Relaxed structures: PtTe2

Biaxial strain was applied to a sheet of PtTe2 in its plane. Positive strain is tensile. Only the atoms relaxed in the strained cells.

A sheet of PtTe2, +1% biaxial strain in its plane, relaxed in PBEsol (VASP):
3
Lattice="4.0063 0 0 -2.0031 3.4695 0 0 0 15.8775" pbc="T T F"
Te 2.003 1.157 6.582
Pt 0 0 7.939
Te 0 2.313 9.296

A sheet of PtTe2, +2% biaxial strain in its plane, relaxed in PBEsol (VASP):
3
Lattice="4.0459 0 0 -2.023 3.5039 0 0 0 15.8775" pbc="T T F"
Te 2.023 1.168 6.602
Pt 0 0 7.939
Te 0 2.336 9.275

A sheet of PtTe2, +4% biaxial strain in its plane, relaxed in PBEsol (VASP):
3
Lattice="4.1253 0 0 -2.0626 3.5726 0 0 0 15.8775" pbc="T T F"
Te 2.063 1.191 6.643
Pt 0 0 7.939
Te 0 2.382 9.235
